Crystal record: Sr2Au2AsSb (P-6m2)

Sr2Au2AsSb was built from Ca2Au2AsSb (P3m1) by replacing Ca by Sr.

How was it computed?
Structure relaxed by PBEsol in the program Quantum ESPRESSO. Relaxed separately: the machine-learned potential MACE-MPA-0.

Computing times, on virtual CPUs of a shared AMD EPYC server
Method | k-points | One run
PBEsol (Quantum ESPRESSO) | 10×10×5 | 1.9 min on 8 CPUs
r2SCAN (GPAW) | 10×10×5 | not given
TM (VASP) | 10×10×5 | not given
HSE06 (VASP) | 10×10×6 | not given
MACE-MPA-0 | n/a | under 1 s on 1 CPU
One run is the wall time to compute the 6-atom cell from scratch, at fixed geometry with those k-points, plus any analysis of its bands, orbitals and charges, which differs between methods. HSE06 (VASP) takes its exact exchange from every second k-point along each axis.

Where are the atoms?
The crystal is hexagonal (P-6m2). Its primitive cell in extended XYZ format, in Å:
6
Lattice="-2.2885 3.9638 0 -2.2885 -3.9638 0 0 0 8.4991" pbc="T T T"
Sr 0 0 8.475
Sr 0 0 4.062
As -2.289 1.321 2.019
Sb -2.289 -1.321 6.269
Au -2.289 -1.321 2.019
Au -2.289 1.321 6.269

What does the calculation predict?
Property | PBEsol | MACE-MPA-0
Formation energy (eV/atom) | −0.890 | −0.898
Volume per atom (Å³) | 25.70 | 27.08
Bulk modulus (GPa) | n/a | 49

It has no band gap in PBEsol. It has none in HSE06 either.

What is known of its stability?
At 0 K, MACE-MPA-0 finds no imaginary vibration in a supercell of 48 atoms.